Relaxed structures: Al4As3Sb

The As and Sb atoms of Al4As3Sb were arranged in different patterns on the sites that they share. All patterns used one cell of 16 atoms with 8 of these sites, and the atoms and the lattice relaxed.

Al4As3Sb (P-4m2), relaxed in HSE06 (VASP):
{"group": "P-4m2", "cell": {"a": 4.1, "c": 11.598}, "sites": [["Al", "2g", 0, 0.5, 0.1197], ["Al", "2g", 0, 0.5, 0.64], ["As", "1b", 0.5, 0.5, 0], ["As", "2e", 0, 0, 0.2397], ["Sb", "1c", 0.5, 0.5, 0.5]]}

Al4As3Sb (P-4m2), relaxed in WC (Quantum ESPRESSO):
{"group": "P-4m2", "cell": {"a": 4.102, "c": 11.587}, "sites": [["Al", "2g", 0, 0.5, 0.1198], ["Al", "2g", 0, 0.5, 0.6398], ["As", "1b", 0.5, 0.5, 0], ["As", "2e", 0, 0, 0.2399], ["Sb", "1c", 0.5, 0.5, 0.5]]}

Al4As3Sb (P-4m2), relaxed in vdW-DF3-opt2 (Quantum ESPRESSO):
{"group": "P-4m2", "cell": {"a": 4.121, "c": 11.644}, "sites": [["Al", "2g", 0, 0.5, 0.1199], ["Al", "2g", 0, 0.5, 0.6395], ["As", "1b", 0.5, 0.5, 0], ["As", "2e", 0, 0, 0.24], ["Sb", "1c", 0.5, 0.5, 0.5]]}

Al4As3Sb (I-42m), relaxed in HSE06 (VASP):
{"group": "I-42m", "cell": {"a": 5.799, "c": 23.175}, "sites": [["Al", "8i", 0.2342, 0.2342, 0.1898], ["Al", "8i", 0.243, 0.243, 0.9397], ["As", "4c", 0, 0.5, 0], ["As", "4d", 0, 0.5, 0.25], ["As", "4e", 0, 0, 0.1233], ["Sb", "4e", 0, 0, 0.3729]]}

Al4As3Sb (I-42m), relaxed in PBEsol (VASP):
{"group": "I-42m", "cell": {"a": 5.805, "c": 23.17}, "sites": [["Al", "8i", 0.2333, 0.2333, 0.1899], ["Al", "8i", 0.2434, 0.2434, 0.9398], ["As", "4c", 0, 0.5, 0], ["As", "4d", 0, 0.5, 0.25], ["As", "4e", 0, 0, 0.123], ["Sb", "4e", 0, 0, 0.3726]]}

Al4As3Sb (I-42m), relaxed in r2SCAN (VASP):
{"group": "I-42m", "cell": {"a": 5.805, "c": 23.183}, "sites": [["Al", "8i", 0.2341, 0.2341, 0.1899], ["Al", "8i", 0.2428, 0.2428, 0.9398], ["As", "4c", 0, 0.5, 0], ["As", "4d", 0, 0.5, 0.25], ["As", "4e", 0, 0, 0.1233], ["Sb", "4e", 0, 0, 0.373]]}

Al4As3Sb (I-42m), relaxed in WC (Quantum ESPRESSO):
{"group": "I-42m", "cell": {"a": 5.801, "c": 23.156}, "sites": [["Al", "8i", 0.2338, 0.2338, 0.1898], ["Al", "8i", 0.2436, 0.2436, 0.9397], ["As", "4c", 0, 0.5, 0], ["As", "4d", 0, 0.5, 0.25], ["As", "4e", 0, 0, 0.123], ["Sb", "4e", 0, 0, 0.3726]]}

Al4As3Sb (I-42m), relaxed in vdW-DF3-opt2 (Quantum ESPRESSO):
{"group": "I-42m", "cell": {"a": 5.828, "c": 23.269}, "sites": [["Al", "8i", 0.2343, 0.2343, 0.1898], ["Al", "8i", 0.2436, 0.2436, 0.9397], ["As", "4c", 0, 0.5, 0], ["As", "4d", 0, 0.5, 0.25], ["As", "4e", 0, 0, 0.1231], ["Sb", "4e", 0, 0, 0.3728]]}

Al4As3Sb (I212121), relaxed in PBEsol (VASP):
{"group": "I2_12_12_1", "cell": {"a": 5.805, "b": 5.807, "c": 23.153}, "sites": [["Al", "4a", 0.2409, 0.5, 0.75], ["Al", "4b", 0.25, 0.4742, 0.5], ["Al", "8d", 0.2342, 0.0061, 0.37], ["As", "4c", 0, 0.25, 0.1921], ["As", "4c", 0, 0.25, 0.4346], ["As", "4c", 0, 0.25, 0.688], ["Sb", "4c", 0, 0.25, 0.9354]]}

Al4As3Sb (I212121), relaxed in WC (Quantum ESPRESSO):
{"group": "I2_12_12_1", "cell": {"a": 5.801, "b": 5.803, "c": 23.14}, "sites": [["Al", "4a", 0.2411, 0, 0.25], ["Al", "4b", 0.25, 0.0249, 0.5], ["Al", "8d", 0.2346, 0.4941, 0.6298], ["As", "4c", 0, 0.25, 0.312], ["As", "4c", 0, 0.25, 0.5653], ["As", "4c", 0, 0.25, 0.808], ["Sb", "4c", 0, 0.25, 0.0645]]}

Al4As3Sb (I212121), relaxed in vdW-DF3-opt2 (Quantum ESPRESSO):
{"group": "I2_12_12_1", "cell": {"a": 5.828, "b": 5.83, "c": 23.254}, "sites": [["Al", "4a", 0.2414, 0.5, 0.75], ["Al", "4b", 0.25, 0.4757, 0.5], ["Al", "8d", 0.2349, 0.0059, 0.3703], ["As", "4c", 0, 0.25, 0.1919], ["As", "4c", 0, 0.25, 0.4348], ["As", "4c", 0, 0.25, 0.688], ["Sb", "4c", 0, 0.25, 0.9355]]}
